Relaxed structures: In3Al2As3Sb2

In In3Al2As3Sb2, every Sb atom was replaced by P or Bi. Each began in the structure of In3Al2As3Sb2, and the atoms and the lattice relaxed within its symmetry.

In3Al2As3Sb2 (started in R3m), relaxed in PBE+D3(BJ) (SIESTA):
{"group": "Cm", "cell": {"a": 7.526, "b": 4.343, "c": 17.986, "beta": 98.03}, "sites": [["Al", "2a", 0.3493, 0, 0.048], ["Al", "2a", 0.4491, 0.5, 0.8472], ["As", "2a", 0.1033, 0.5, 0.8096], ["As", "2a", 0.203, 0, 0.609], ["As", "2a", 0.3955, 0, 0.1866], ["In", "2a", 0.053, 0.5, 0.6593], ["In", "2a", 0.1534, 0, 0.4605], ["In", "2a", 0.2455, 0.5, 0.2367], ["Sb", "2a", 0.2986, 0.5, 0.3956], ["Sb", "2a", 0.4992, 0.5, 0.9976]]}

In3Al2As3P2 (R3m), relaxed in PBE+D3(BJ) (SIESTA):
{"group": "R3m", "cell": {"a": 4.15, "c": 51.036}, "sites": [["Al", "3a", 0, 0, 0.0462], ["Al", "3a", 0, 0, 0.6532], ["As", "3a", 0, 0, 0.3944], ["As", "3a", 0, 0, 0.6051], ["As", "3a", 0, 0, 0.7996], ["In", "3a", 0, 0, 0.2521], ["In", "3a", 0, 0, 0.4464], ["In", "3a", 0, 0, 0.8514], ["P", "3a", 0, 0, 0.202], ["P", "3a", 0, 0, 0.9995]]}

In3Al2As3Bi2 (started in R3m), relaxed in PBE+D3(BJ) (SIESTA):
{"group": "Cm", "cell": {"a": 7.613, "b": 4.395, "c": 18.266, "beta": 97.99}, "sites": [["Al", "2a", 0.0523, 0, 0.1568], ["Al", "2a", 0.1502, 0.5, 0.9505], ["As", "2a", 0.1045, 0.5, 0.8137], ["As", "2a", 0.296, 0.5, 0.3879], ["As", "2a", 0.3973, 0, 0.1919], ["Bi", "2a", 0.0014, 0, 0.0043], ["Bi", "2a", 0.2016, 0, 0.6046], ["In", "2a", 0.2552, 0, 0.766], ["In", "2a", 0.3448, 0.5, 0.5341], ["In", "2a", 0.4468, 0, 0.3403]]}

In3Al2As3Bi2 (Cm), held on the lattice of In3Al2As3Sb2, relaxed in PBE (VASP):
{"group": "Cm", "cell": {"a": 7.587, "b": 4.38, "c": 18.112, "beta": 98.02}, "sites": [["Al", "2a", 0.0522, 0, 0.1569], ["Al", "2a", 0.1503, 0.5, 0.9504], ["As", "2a", 0.1045, 0.5, 0.8134], ["As", "2a", 0.2957, 0.5, 0.3877], ["As", "2a", 0.3971, 0, 0.1918], ["Bi", "2a", 0.0015, 0, 0.0041], ["Bi", "2a", 0.2017, 0, 0.6046], ["In", "2a", 0.2555, 0, 0.7664], ["In", "2a", 0.3448, 0.5, 0.5341], ["In", "2a", 0.4467, 0, 0.3406]]}

In3Al2As3Bi2 (Cm), held on the lattice of In3Al2As3Sb2, relaxed in PBE+D3(BJ) (SIESTA):
{"group": "Cm", "cell": {"a": 7.526, "b": 4.343, "c": 17.985, "beta": 98.03}, "sites": [["Al", "2a", 0.0524, 0, 0.1573], ["Al", "2a", 0.1503, 0.5, 0.9509], ["As", "2a", 0.1045, 0.5, 0.8136], ["As", "2a", 0.2958, 0.5, 0.3873], ["As", "2a", 0.397, 0, 0.1912], ["Bi", "2a", 0.0015, 0, 0.0046], ["Bi", "2a", 0.2016, 0, 0.605], ["In", "2a", 0.2554, 0, 0.7663], ["In", "2a", 0.3447, 0.5, 0.5339], ["In", "2a", 0.4468, 0, 0.34]]}
